Relaxed structures: TaNb2N3

Superlattices of TaNb2N3 and TaNb2C3 were built with (010) interfaces. Each has n planes of N and then n of C, and n was varied. Indices refer to the conventional cell of the ordered crystal (Cm). On the hexagonal axes of the simpler crystal in which Nb and Ta aren't told apart, (010) is of the type {11-20}. Each stands free: its atoms and lattice relaxed, so the two kinds of layer share one in-plane lattice. The two pure crystals are given unstrained, in the same structure.

TaNb2N3 (Cm), relaxed in PBE (VASP):
{"group": "Cm", "cell": {"a": 7.72, "b": 2.957, "c": 5.88, "beta": 102.14}, "sites": [["N", "2a", 0.1113, 0, 0.776], ["N", "2a", 0.2772, 0.5, 0.4438], ["N", "2a", 0.4448, 0, 0.1136], ["Nb", "2a", 0.2222, 0.5, 0.0544], ["Nb", "2a", 0.3893, 0, 0.7227], ["Ta", "2a", 0.0552, 0, 0.3895]]}
